Relaxed structures: InGaSb2

In InGaSb2, one In atom in 7 was replaced by Si, Cd or Sn. All runs used one cell of 28 atoms, in which the atoms and the lattice relaxed.

Si substituting for In in InGaSb2 (R3m), 1 in 7, relaxed in PBE (VASP):
{"group": "R3", "cell": {"a": 11.956, "c": 22.313}, "sites": [["Ga", "3a", 0, 0, 0.9812], ["Ga", "9b", 0.0453, 0.8127, 0.6482], ["Ga", "9b", 0.1439, 0.4283, 0.9847], ["In", "9b", 0.0542, 0.8136, 0.1458], ["In", "9b", 0.1397, 0.4252, 0.4819], ["Sb", "3a", 0, 0, 0.3616], ["Sb", "3a", 0, 0, 0.8612], ["Sb", "9b", 0.043, 0.8199, 0.5257], ["Sb", "9b", 0.0443, 0.8072, 0.0176], ["Sb", "9b", 0.1414, 0.4283, 0.3537], ["Sb", "9b", 0.1492, 0.4292, 0.8635], ["Si", "3a", 0, 0, 0.4825]]}

Cd substituting for In in InGaSb2 (R3m), 1 in 7, relaxed in PBE (VASP):
{"group": "R3", "cell": {"a": 11.976, "c": 22.402}, "sites": [["Cd", "3a", 0, 0, 0.0497], ["Ga", "3a", 0, 0, 0.5548], ["Ga", "9b", 0.0483, 0.8088, 0.2203], ["Ga", "9b", 0.1441, 0.4306, 0.5535], ["In", "9b", 0.0468, 0.8068, 0.7198], ["In", "9b", 0.1448, 0.4271, 0.0525], ["Sb", "3a", 0, 0, 0.4341], ["Sb", "3a", 0, 0, 0.9243], ["Sb", "9b", 0.0466, 0.8132, 0.1005], ["Sb", "9b", 0.0488, 0.8099, 0.5916], ["Sb", "9b", 0.141, 0.4276, 0.4331], ["Sb", "9b", 0.1432, 0.4284, 0.9243]]}

Sn substituting for In in InGaSb2 (R3m), 1 in 7, relaxed in PBE (VASP):
{"group": "R3", "cell": {"a": 12.064, "c": 22.37}, "sites": [["Ga", "3a", 0, 0, 0.5539], ["Ga", "9b", 0.0469, 0.8108, 0.222], ["Ga", "9b", 0.1419, 0.4263, 0.5546], ["In", "9b", 0.0499, 0.8126, 0.7182], ["In", "9b", 0.1412, 0.4295, 0.0524], ["Sb", "3a", 0, 0, 0.4332], ["Sb", "3a", 0, 0, 0.9235], ["Sb", "9b", 0.0463, 0.809, 0.5899], ["Sb", "9b", 0.0478, 0.8077, 0.1003], ["Sb", "9b", 0.1423, 0.4282, 0.9241], ["Sb", "9b", 0.1452, 0.4289, 0.4338], ["Sn", "3a", 0, 0, 0.0535]]}
